Relaxed structures: Zr3SSe3Te2

In Zr3SSe3Te2, every Zr atom was replaced by Ti, Sn or Hf. Each began in the structure of Zr3SSe3Te2, and the atoms and the lattice relaxed within its symmetry.

Zr3SSe3Te2 (P3m1), relaxed in BEEF-vdW (VASP):
{"group": "P3m1", "cell": {"a": 3.849, "c": 20.405}, "sites": [["S", "1b", "1/3", "2/3", 0.7374], ["Se", "1b", "1/3", "2/3", 0.0819], ["Se", "1c", "2/3", "1/3", 0.2509], ["Se", "1c", "2/3", "1/3", 0.5927], ["Te", "1b", "1/3", "2/3", 0.4189], ["Te", "1c", "2/3", "1/3", 0.9139], ["Zr", "1a", 0, 0, 0.0076], ["Zr", "1a", 0, 0, 0.3252], ["Zr", "1a", 0, 0, 0.6714]]}

Zr3SSe3Te2 (P3m1), relaxed in rev-vdW-DF2 (CP2K):
{"group": "P3m1", "cell": {"a": 3.808, "c": 19.132}, "sites": [["S", "1b", "1/3", "2/3", 0.7446], ["Se", "1b", "1/3", "2/3", 0.0877], ["Se", "1c", "2/3", "1/3", 0.2436], ["Se", "1c", "2/3", "1/3", 0.5884], ["Te", "1b", "1/3", "2/3", 0.4249], ["Te", "1c", "2/3", "1/3", 0.9064], ["Zr", "1a", 0, 0, 0.0073], ["Zr", "1a", 0, 0, 0.324], ["Zr", "1a", 0, 0, 0.673]]}

Ti3SSe3Te2 (P3m1), relaxed in rVV10 (our DFT code):
{"group": "P3m1", "cell": {"a": 3.623, "c": 18.89}, "sites": [["S", "1b", "1/3", "2/3", 0.7438], ["Se", "1b", "1/3", "2/3", 0.0859], ["Se", "1c", "2/3", "1/3", 0.2442], ["Se", "1c", "2/3", "1/3", 0.5911], ["Te", "1b", "1/3", "2/3", 0.4212], ["Te", "1c", "2/3", "1/3", 0.9089], ["Ti", "1a", 0, 0, 0.0086], ["Ti", "1a", 0, 0, 0.3215], ["Ti", "1a", 0, 0, 0.6748]]}

Ti3SSe3Te2 (P3m1), relaxed in BEEF-vdW (VASP):
{"group": "P3m1", "cell": {"a": 3.608, "c": 19.874}, "sites": [["S", "1b", "1/3", "2/3", 0.7402], ["Se", "1b", "1/3", "2/3", 0.0825], ["Se", "1c", "2/3", "1/3", 0.2471], ["Se", "1c", "2/3", "1/3", 0.5956], ["Te", "1b", "1/3", "2/3", 0.4149], ["Te", "1c", "2/3", "1/3", 0.9148], ["Ti", "1a", 0, 0, 0.0094], ["Ti", "1a", 0, 0, 0.3203], ["Ti", "1a", 0, 0, 0.6752]]}

Ti3SSe3Te2 (P3m1), relaxed in HSE06+D3(BJ) (our DFT code):
{"group": "P3m1", "cell": {"a": 3.505, "c": 17.969}, "sites": [["S", "1b", "1/3", "2/3", 0.7466], ["Se", "1b", "1/3", "2/3", 0.0889], ["Se", "1c", "2/3", "1/3", 0.2419], ["Se", "1c", "2/3", "1/3", 0.5876], ["Te", "1b", "1/3", "2/3", 0.4246], ["Te", "1c", "2/3", "1/3", 0.9061], ["Ti", "1a", 0, 0, 0.008], ["Ti", "1a", 0, 0, 0.3228], ["Ti", "1a", 0, 0, 0.6734]]}

Ti3SSe3Te2 (P3m1), relaxed in rev-vdW-DF2 (CP2K):
{"group": "P3m1", "cell": {"a": 3.582, "c": 18.849}, "sites": [["S", "1b", "1/3", "2/3", 0.7445], ["Se", "1b", "1/3", "2/3", 0.0859], ["Se", "1c", "2/3", "1/3", 0.2437], ["Se", "1c", "2/3", "1/3", 0.5914], ["Te", "1b", "1/3", "2/3", 0.4211], ["Te", "1c", "2/3", "1/3", 0.9085], ["Ti", "1a", 0, 0, 0.0082], ["Ti", "1a", 0, 0, 0.3215], ["Ti", "1a", 0, 0, 0.6751]]}

Sn3SSe3Te2 (P3m1), relaxed in rVV10 (our DFT code):
{"group": "P3m1", "cell": {"a": 3.973, "c": 18.691}, "sites": [["S", "1b", "1/3", "2/3", 0.7497], ["Se", "1b", "1/3", "2/3", 0.0934], ["Se", "1c", "2/3", "1/3", 0.2371], ["Se", "1c", "2/3", "1/3", 0.5864], ["Sn", "1a", 0, 0, 0.007], ["Sn", "1a", 0, 0, 0.3233], ["Sn", "1a", 0, 0, 0.6722], ["Te", "1b", "1/3", "2/3", 0.4267], ["Te", "1c", "2/3", "1/3", 0.9041]]}

Sn3SSe3Te2 (P3m1), relaxed in BEEF-vdW (VASP):
{"group": "P3m1", "cell": {"a": 3.952, "c": 20.502}, "sites": [["S", "1b", "1/3", "2/3", 0.7405], ["Se", "1b", "1/3", "2/3", 0.0828], ["Se", "1c", "2/3", "1/3", 0.2487], ["Se", "1c", "2/3", "1/3", 0.5939], ["Sn", "1a", 0, 0, 0.0051], ["Sn", "1a", 0, 0, 0.3263], ["Sn", "1a", 0, 0, 0.671], ["Te", "1b", "1/3", "2/3", 0.4187], ["Te", "1c", "2/3", "1/3", 0.9129]]}

Sn3SSe3Te2 (P3m1), relaxed in HSE06+D3(BJ) (our DFT code):
{"group": "P3m1", "cell": {"a": 3.846, "c": 18.161}, "sites": [["S", "1b", "1/3", "2/3", 0.7479], ["Se", "1b", "1/3", "2/3", 0.0908], ["Se", "1c", "2/3", "1/3", 0.2405], ["Se", "1c", "2/3", "1/3", 0.587], ["Sn", "1a", 0, 0, 0.0054], ["Sn", "1a", 0, 0, 0.3258], ["Sn", "1a", 0, 0, 0.6716], ["Te", "1b", "1/3", "2/3", 0.4249], ["Te", "1c", "2/3", "1/3", 0.9062]]}

Sn3SSe3Te2 (P3m1), relaxed in rev-vdW-DF2 (CP2K):
{"group": "P3m1", "cell": {"a": 3.953, "c": 18.722}, "sites": [["S", "1b", "1/3", "2/3", 0.7505], ["Se", "1b", "1/3", "2/3", 0.0933], ["Se", "1c", "2/3", "1/3", 0.2365], ["Se", "1c", "2/3", "1/3", 0.5873], ["Sn", "1a", 0, 0, 0.0072], ["Sn", "1a", 0, 0, 0.3224], ["Sn", "1a", 0, 0, 0.6728], ["Te", "1b", "1/3", "2/3", 0.4258], ["Te", "1c", "2/3", "1/3", 0.9043]]}

Hf3SSe3Te2 (P3m1), relaxed in BEEF-vdW (VASP):
{"group": "P3m1", "cell": {"a": 3.82, "c": 20.493}, "sites": [["Hf", "1a", 0, 0, 0.0071], ["Hf", "1a", 0, 0, 0.325], ["Hf", "1a", 0, 0, 0.672], ["S", "1b", "1/3", "2/3", 0.7373], ["Se", "1b", "1/3", "2/3", 0.0808], ["Se", "1c", "2/3", "1/3", 0.2513], ["Se", "1c", "2/3", "1/3", 0.5945], ["Te", "1b", "1/3", "2/3", 0.417], ["Te", "1c", "2/3", "1/3", 0.915]]}

Hf3SSe3Te2 (P3m1), relaxed in rev-vdW-DF2 (CP2K):
{"group": "P3m1", "cell": {"a": 3.784, "c": 19.159}, "sites": [["Hf", "1a", 0, 0, 0.0065], ["Hf", "1a", 0, 0, 0.3246], ["Hf", "1a", 0, 0, 0.6731], ["S", "1b", "1/3", "2/3", 0.7436], ["Se", "1b", "1/3", "2/3", 0.086], ["Se", "1c", "2/3", "1/3", 0.2451], ["Se", "1c", "2/3", "1/3", 0.59], ["Te", "1b", "1/3", "2/3", 0.4233], ["Te", "1c", "2/3", "1/3", 0.9078]]}

Sn3SSe3Te2 (P3m1), held on the lattice of Zr3SSe3Te2, relaxed in r2SCAN+D3(BJ) (our DFT code):
{"group": "P3m1", "cell": {"a": 3.823, "c": 19.053}, "sites": [["S", "1b", "1/3", "2/3", 0.7464], ["Se", "1b", "1/3", "2/3", 0.0887], ["Se", "1c", "2/3", "1/3", 0.2421], ["Se", "1c", "2/3", "1/3", 0.5895], ["Sn", "1a", 0, 0, 0.0059], ["Sn", "1a", 0, 0, 0.3249], ["Sn", "1a", 0, 0, 0.6718], ["Te", "1b", "1/3", "2/3", 0.4226], ["Te", "1c", "2/3", "1/3", 0.9082]]}

Sn3SSe3Te2 (P3m1), held on the lattice of Zr3SSe3Te2, relaxed in rVV10 (our DFT code):
{"group": "P3m1", "cell": {"a": 3.856, "c": 19.08}, "sites": [["S", "1b", "1/3", "2/3", 0.7496], ["Se", "1b", "1/3", "2/3", 0.0946], ["Se", "1c", "2/3", "1/3", 0.2361], ["Se", "1c", "2/3", "1/3", 0.586], ["Sn", "1a", 0, 0, 0.0085], ["Sn", "1a", 0, 0, 0.3222], ["Sn", "1a", 0, 0, 0.6719], ["Te", "1b", "1/3", "2/3", 0.4279], ["Te", "1c", "2/3", "1/3", 0.9034]]}

Sn3SSe3Te2 (P3m1), held on the lattice of Zr3SSe3Te2, relaxed in BEEF-vdW (VASP):
{"group": "P3m1", "cell": {"a": 3.849, "c": 20.409}, "sites": [["S", "1b", "1/3", "2/3", 0.7424], ["Se", "1b", "1/3", "2/3", 0.0855], ["Se", "1c", "2/3", "1/3", 0.246], ["Se", "1c", "2/3", "1/3", 0.5919], ["Sn", "1a", 0, 0, 0.0062], ["Sn", "1a", 0, 0, 0.3253], ["Sn", "1a", 0, 0, 0.671], ["Te", "1b", "1/3", "2/3", 0.4206], ["Te", "1c", "2/3", "1/3", 0.911]]}

Sn3SSe3Te2 (P3m1), held on the lattice of Zr3SSe3Te2, relaxed in HSE06+D3(BJ) (our DFT code):
{"group": "P3m1", "cell": {"a": 3.751, "c": 18.295}, "sites": [["S", "1b", "1/3", "2/3", 0.7491], ["Se", "1b", "1/3", "2/3", 0.092], ["Se", "1c", "2/3", "1/3", 0.2392], ["Se", "1c", "2/3", "1/3", 0.5857], ["Sn", "1a", 0, 0, 0.0058], ["Sn", "1a", 0, 0, 0.3253], ["Sn", "1a", 0, 0, 0.6716], ["Te", "1b", "1/3", "2/3", 0.4266], ["Te", "1c", "2/3", "1/3", 0.9046]]}

Sn3SSe3Te2 (P3m1), held on the lattice of Zr3SSe3Te2, relaxed in rev-vdW-DF2 (CP2K):
{"group": "P3m1", "cell": {"a": 3.808, "c": 19.132}, "sites": [["S", "1b", "1/3", "2/3", 0.7504], ["Se", "1b", "1/3", "2/3", 0.0956], ["Se", "1c", "2/3", "1/3", 0.2347], ["Se", "1c", "2/3", "1/3", 0.586], ["Sn", "1a", 0, 0, 0.0093], ["Sn", "1a", 0, 0, 0.3209], ["Sn", "1a", 0, 0, 0.6721], ["Te", "1b", "1/3", "2/3", 0.4284], ["Te", "1c", "2/3", "1/3", 0.9025]]}
